Relaxed structures: Hg3ZnSe2Te2

One point defect at a time was put into Hg3ZnSe2Te2: Zn vacancy; Hg-on-Se antisite (next to 1 Hg and 3 Zn); Hg vacancy (site 3 of 3). The perfect cell has 32 atoms. Its lattice was held, and the atoms relaxed.

Hg3ZnSe2Te2 (R3m), relaxed in r2SCAN+D3(BJ):
{"group": "R3m", "cell": {"a": 4.389, "c": 43.45}, "sites": [["Hg", "3a", 0, 0, 0.4995], ["Hg", "3a", 0, 0, 0.7519], ["Hg", "3a", 0, 0, 0.9942], ["Se", "3a", 0, 0, 0.439], ["Se", "3a", 0, 0, 0.9333], ["Te", "3a", 0, 0, 0.1922], ["Te", "3a", 0, 0, 0.6873], ["Zn", "3a", 0, 0, 0.2526]]}

A neutral Zn vacancy in Hg3ZnSe2Te2 (R3m), 32-atom cell, relaxed in r2SCAN:
{"group": "R3m", "cell": {"a": 8.836, "c": 43.662}, "sites": [["Hg", "3a", 0, 0, 0.0086], ["Hg", "3a", 0, 0, 0.2438], ["Hg", "3a", 0, 0, 0.4972], ["Hg", "9b", 0.0063, 0.5031, 0.2494], ["Hg", "9b", 0.011, 0.5055, 0.0086], ["Hg", "9b", 0.0306, 0.5153, 0.5001], ["Se", "3a", 0, 0, 0.0682], ["Se", "3a", 0, 0, 0.5597], ["Se", "9b", 0.0059, 0.5029, 0.5606], ["Se", "9b", 0.0119, 0.506, 0.0676], ["Te", "3a", 0, 0, 0.3099], ["Te", "3a", 0, 0, 0.7989], ["Te", "9b", 0.0023, 0.5011, 0.3139], ["Te", "9b", 0.0085, 0.5042, 0.8086], ["Zn", "9b", 0.1779, 0.3558, 0.08]]}

A neutral Zn vacancy in Hg3ZnSe2Te2 (R3m), 32-atom cell, relaxed in PBEsol:
{"group": "R3m", "cell": {"a": 8.767, "c": 43.246}, "sites": [["Hg", "3a", 0, 0, 0.0086], ["Hg", "3a", 0, 0, 0.2445], ["Hg", "3a", 0, 0, 0.4983], ["Hg", "9b", 0.0036, 0.5018, 0.249], ["Hg", "9b", 0.0085, 0.5043, 0.0086], ["Hg", "9b", 0.0311, 0.5156, 0.4995], ["Se", "3a", 0, 0, 0.0686], ["Se", "3a", 0, 0, 0.5603], ["Se", "9b", 0.0053, 0.5027, 0.5603], ["Se", "9b", 0.0091, 0.5045, 0.0681], ["Te", "3a", 0, 0, 0.3105], ["Te", "3a", 0, 0, 0.7974], ["Te", "9b", 0.0017, 0.5009, 0.3139], ["Te", "9b", 0.0075, 0.5038, 0.8086], ["Zn", "9b", 0.1774, 0.3548, 0.08]]}

A neutral Zn vacancy in Hg3ZnSe2Te2 (R3m), 32-atom cell, relaxed in r2SCAN+D3(BJ):
{"group": "R3m", "cell": {"a": 8.779, "c": 43.45}, "sites": [["Hg", "3a", 0, 0, 0.5039], ["Hg", "3a", 0, 0, 0.7573], ["Hg", "3a", 0, 0, 0.9917], ["Hg", "9b", 0.1711, 0.3422, 0.0836], ["Hg", "9b", 0.1735, 0.3469, 0.3244], ["Hg", "9b", 0.1841, 0.3682, 0.8331], ["Se", "3a", 0, 0, 0.4409], ["Se", "3a", 0, 0, 0.9318], ["Se", "9b", 0.1704, 0.3408, 0.7727], ["Se", "9b", 0.1717, 0.3435, 0.2653], ["Te", "3a", 0, 0, 0.2025], ["Te", "3a", 0, 0, 0.6906], ["Te", "9b", 0.1684, 0.3368, 0.0193], ["Te", "9b", 0.1721, 0.3441, 0.5246], ["Zn", "9b", 0.0201, 0.5101, 0.2532]]}

A neutral Hg-on-Se antisite (next to 1 Hg and 3 Zn) in Hg3ZnSe2Te2 (R3m), 32-atom cell, relaxed in r2SCAN:
{"group": "R3m", "cell": {"a": 8.836, "c": 43.662}, "sites": [["Hg", "3a", 0, 0, 0.0676], ["Hg", "3a", 0, 0, 0.2425], ["Hg", "3a", 0, 0, 0.5037], ["Hg", "3a", 0, 0, 0.9944], ["Hg", "9b", 0.0185, 0.5093, 0.0072], ["Hg", "9b", 0.1671, 0.3342, 0.5825], ["Hg", "9b", 0.1684, 0.3368, 0.8331], ["Se", "3a", 0, 0, 0.564], ["Se", "9b", 0.001, 0.5005, 0.0674], ["Se", "9b", 0.0047, 0.5023, 0.561], ["Te", "3a", 0, 0, 0.3097], ["Te", "3a", 0, 0, 0.8084], ["Te", "9b", 0.0139, 0.507, 0.3143], ["Te", "9b", 0.1693, 0.3387, 0.1412], ["Zn", "3a", 0, 0, 0.7484], ["Zn", "9b", 0.1753, 0.3507, 0.0804]]}

A neutral Hg-on-Se antisite (next to 1 Hg and 3 Zn) in Hg3ZnSe2Te2 (R3m), 32-atom cell, relaxed in PBEsol:
{"group": "R3m", "cell": {"a": 8.767, "c": 43.246}, "sites": [["Hg", "3a", 0, 0, 0.0679], ["Hg", "3a", 0, 0, 0.2457], ["Hg", "3a", 0, 0, 0.5042], ["Hg", "3a", 0, 0, 0.9991], ["Hg", "9b", 0.01, 0.505, 0.0066], ["Hg", "9b", 0.1688, 0.3376, 0.5818], ["Hg", "9b", 0.169, 0.338, 0.8328], ["Se", "3a", 0, 0, 0.5646], ["Se", "9b", 0.0001, 0.5, 0.067], ["Se", "9b", 0.0017, 0.5009, 0.5607], ["Te", "3a", 0, 0, 0.3112], ["Te", "3a", 0, 0, 0.8087], ["Te", "9b", 0.009, 0.5045, 0.3138], ["Te", "9b", 0.17, 0.34, 0.1409], ["Zn", "3a", 0, 0, 0.7484], ["Zn", "9b", 0.1761, 0.3522, 0.0799]]}

A neutral Hg-on-Se antisite (next to 1 Hg and 3 Zn) in Hg3ZnSe2Te2 (R3m), 32-atom cell, relaxed in r2SCAN+D3(BJ):
{"group": "R3m", "cell": {"a": 8.779, "c": 43.45}, "sites": [["Hg", "3a", 0, 0, 0.0038], ["Hg", "3a", 0, 0, 0.4957], ["Hg", "3a", 0, 0, 0.7582], ["Hg", "3a", 0, 0, 0.9325], ["Hg", "9b", 0.0018, 0.5009, 0.7504], ["Hg", "9b", 0.0035, 0.5017, 0.5004], ["Hg", "9b", 0.1767, 0.3533, 0.3261], ["Se", "3a", 0, 0, 0.4355], ["Se", "9b", 0.1671, 0.3342, 0.266], ["Se", "9b", 0.1694, 0.3389, 0.7726], ["Te", "3a", 0, 0, 0.1919], ["Te", "3a", 0, 0, 0.691], ["Te", "9b", 0.0063, 0.5032, 0.1924], ["Te", "9b", 0.1734, 0.3468, 0.0188], ["Zn", "3a", 0, 0, 0.252], ["Zn", "9b", 0.0166, 0.5083, 0.2532]]}

A neutral Hg vacancy (site 3 of 3) in Hg3ZnSe2Te2 (R3m), 32-atom cell, relaxed in r2SCAN:
{"group": "R3m", "cell": {"a": 8.836, "c": 43.662}, "sites": [["Hg", "3a", 0, 0, 0.5075], ["Hg", "3a", 0, 0, 0.7449], ["Hg", "9b", 0.0003, 0.5001, 0.5064], ["Hg", "9b", 0.0182, 0.5091, 0.7457], ["Hg", "9b", 0.177, 0.3541, 0.331], ["Se", "3a", 0, 0, 0.0549], ["Se", "3a", 0, 0, 0.5687], ["Se", "9b", 0.0028, 0.5014, 0.0601], ["Se", "9b", 0.1671, 0.3342, 0.9006], ["Te", "3a", 0, 0, 0.3094], ["Te", "3a", 0, 0, 0.8119], ["Te", "9b", 0.1673, 0.3347, 0.1455], ["Te", "9b", 0.1865, 0.373, 0.6443], ["Zn", "3a", 0, 0, 0.2487], ["Zn", "9b", 0.0008, 0.5004, 0.2509]]}

A neutral Hg vacancy (site 3 of 3) in Hg3ZnSe2Te2 (R3m), 32-atom cell, relaxed in PBEsol:
{"group": "R3m", "cell": {"a": 8.767, "c": 43.246}, "sites": [["Hg", "3a", 0, 0, 0.5075], ["Hg", "3a", 0, 0, 0.7455], ["Hg", "9b", 0.0185, 0.5092, 0.7455], ["Hg", "9b", 0.167, 0.3339, 0.8396], ["Hg", "9b", 0.1767, 0.3534, 0.3312], ["Se", "3a", 0, 0, 0.054], ["Se", "3a", 0, 0, 0.5688], ["Se", "9b", 0.0025, 0.5013, 0.0602], ["Se", "9b", 0.167, 0.3341, 0.9006], ["Te", "3a", 0, 0, 0.3094], ["Te", "3a", 0, 0, 0.812], ["Te", "9b", 0.1674, 0.3349, 0.1452], ["Te", "9b", 0.1886, 0.3771, 0.6447], ["Zn", "3a", 0, 0, 0.2485], ["Zn", "9b", 0.0001, 0.5001, 0.2509]]}

A neutral Hg vacancy (site 3 of 3) in Hg3ZnSe2Te2 (R3m), 32-atom cell, relaxed in r2SCAN+D3(BJ):
{"group": "R3m", "cell": {"a": 8.779, "c": 43.45}, "sites": [["Hg", "3a", 0, 0, 0.255], ["Hg", "3a", 0, 0, 0.4921], ["Hg", "9b", 0.0001, 0.5, 0.4936], ["Hg", "9b", 0.0217, 0.5108, 0.0024], ["Hg", "9b", 0.1762, 0.3525, 0.5877], ["Se", "3a", 0, 0, 0.4309], ["Se", "3a", 0, 0, 0.9459], ["Se", "9b", 0.0007, 0.5004, 0.4326], ["Se", "9b", 0.1682, 0.3364, 0.2733], ["Te", "3a", 0, 0, 0.1882], ["Te", "3a", 0, 0, 0.6906], ["Te", "9b", 0.0017, 0.5009, 0.188], ["Te", "9b", 0.0429, 0.5214, 0.6888], ["Zn", "3a", 0, 0, 0.7513], ["Zn", "9b", 0, 0.5, 0.749]]}
